Crystal record: Sc2InBN4 (Pm)

Sc2InBN4 was derived from Sc2InAlN4 (Pm; itself made from GaAlN2 by substitution) by replacing Al by B.

How was it computed?
Our DFT code relaxed the cell in HSE06, with our DFT code's soft PAW datasets, plane waves to 420 eV, Gaussian smearing of 0.02 eV. That geometry also served for RPA@r2SCAN (VASP). A copy was also relaxed with r2SCAN (our DFT code).

Computing times, on virtual CPUs of a shared AMD EPYC server
Method | k-points | One run
HSE06 (our DFT code) | 5×8×4 | 2 min on 2 CPUs
r2SCAN (our DFT code) | 5×8×4 | 51 s on 1 CPU
MS2 (VASP) | 5×8×4 | not given
PBE0 (our DFT code) | 3×5×3 | 49 s on 1 CPU
RPA@r2SCAN (VASP) | n/a | not given
One run is the wall time to compute the 8-atom cell from scratch, at fixed geometry with those k-points, plus any analysis of its bands, orbitals and charges, which differs between methods. Semilocal runs correct the energies, forces and stresses of PBE0 (our DFT code) for a coarse k-mesh, and a single run's time leaves them out. The RPA's time for a cell covers about twenty starts of its program, on the primitive cell and several k-meshes, which count as one run.

A machine-learned potential finds that this structure, once disturbed, distorts and gains at least 174 meV per atom. The RPA's numerical error is about 5 meV per atom in a crystal with a clear gap and 15 in one without, or at times three times that, so it doesn't resolve smaller differences.

What does the calculation predict?
Property | Method and value
Band gap (eV) | HSE06 gives 2.04, r2SCAN gives 1.38
Formation energy (eV/atom) | HSE06 gives −0.848, r2SCAN gives −0.967, RPA@r2SCAN gives −0.851
Volume per atom (Å³) | HSE06 gives 12.28, r2SCAN gives 12.40
Harmonic-mean electron mass (m_e) | r2SCAN gives 0.207

In HSE06 the gap is indirect. PBE0 typically makes a semiconductor's gap 0.5 eV too wide. The hybrid PBE0 in our DFT code disagrees on the band gap, giving 2.79 eV.

What is known of its stability?
At 0 K, HSE06 finds it unstable, with imaginary vibration at the zone centre (down to 563i cm⁻¹).

Where are the atoms?
The crystal is monoclinic (Pm). Its primitive cell in extended XYZ format, in Å:
8
Lattice="0 4.8399 -0.0695 -3.4806 0 0 0 -0.0637 5.8337" pbc="T T T"
N 0 0.368 1.615
N 0 3.197 5.724
N -1.74 0.413 5.142
N -1.74 2.723 2.823
B 0 4.688 0.137
Sc 0 2.487 1.782
Sc -1.74 2.535 4.864
In -1.74 0.121 2.951